Relaxed structures: Mg3GeO4

Hydrostatic pressure was applied to Mg3GeO4. The atoms and the lattice relaxed at each pressure.

Mg3GeO4 (Cm), at 6 GPa, relaxed in rev-vdW-DF2 (VASP):
{"group": "Cm", "cell": {"a": 4.221, "b": 4.17, "c": 9.502, "beta": 100.72}, "sites": [["Ge", "2a", 0.3874, 0, 0.273], ["Mg", "2a", 0.0465, 0.5, 0.7527], ["Mg", "2a", 0.1393, 0, 0.9767], ["Mg", "2a", 0.4547, 0.5, 0.5295], ["O", "2a", 0.0434, 0, 0.7453], ["O", "2a", 0.1386, 0.5, 0.97], ["O", "2a", 0.3445, 0.5, 0.3197], ["O", "2a", 0.4457, 0, 0.5162]]}

Mg3GeO4 (Cm), at 9 GPa, relaxed in rev-vdW-DF2 (VASP):
{"group": "Cm", "cell": {"a": 4.197, "b": 4.148, "c": 9.39, "beta": 100.48}, "sites": [["Ge", "2a", 0.3898, 0, 0.2703], ["Mg", "2a", 0.0453, 0.5, 0.7533], ["Mg", "2a", 0.1355, 0, 0.9784], ["Mg", "2a", 0.4556, 0.5, 0.5291], ["O", "2a", 0.0425, 0, 0.7462], ["O", "2a", 0.1358, 0.5, 0.9722], ["O", "2a", 0.3484, 0.5, 0.3178], ["O", "2a", 0.4471, 0, 0.5157]]}
